Relaxed structures: CdSnTe3

Films of CdSnTe3 with (11-20) faces were cut to different thicknesses. Each has the bulk's composition, and bare surfaces. The in-plane lattice was held at the bulk's, and all atoms relaxed.

The (11-20) surface of CdSnTe3 (R3m), 6.5 Å film, relaxed in PBE (GPAW):
15
Lattice="9.5513 0.0003 0 -2.0094 7.3166 0 0 0 17.3603" pbc="T T F"
Te 2.87 1.698 5.963
Te 8.16 4.186 6.307
Cd -0.172 6.603 6.398
Sn 7.43 0.854 6.468
Te 4.386 5.298 6.661
Te 9.32 0.197 8.68
Te 5.698 1.708 8.68
Cd 2.522 2.201 8.68
Sn 6.576 4.577 8.68
Te 2.43 5.257 8.68
Te 4.386 5.298 10.699
Sn 7.43 0.854 10.893
Cd -0.172 6.603 10.962
Te 8.16 4.186 11.053
Te 2.87 1.698 11.397

The (11-20) surface of CdSnTe3 (R3m), 8.7 Å film, relaxed in PBE (GPAW):
20
Lattice="9.5513 0.0003 0 -2.0094 7.3166 0 0 0 19.5404" pbc="T T F"
Te -1.137 4.2 5.641
Te 3.391 1.455 5.651
Sn 7.503 0.801 6.089
Te 4.217 5.341 6.114
Cd 0.098 6.485 6.876
Cd 1.091 2.832 7.02
Te 5.228 1.663 7.741
Sn 6.477 4.489 7.859
Te 2.385 5.121 8.208
Te -0.09 0.537 8.327
Te -1.095 4.195 11.214
Te 3.39 1.463 11.333
Sn 7.482 0.831 11.682
Te 4.223 5.321 11.799
Cd 0.086 6.491 12.521
Cd 1.103 2.827 12.664
Te 5.221 1.683 13.426
Sn 6.499 4.46 13.451
Te -0.132 0.542 13.899
Te 2.386 5.113 13.889
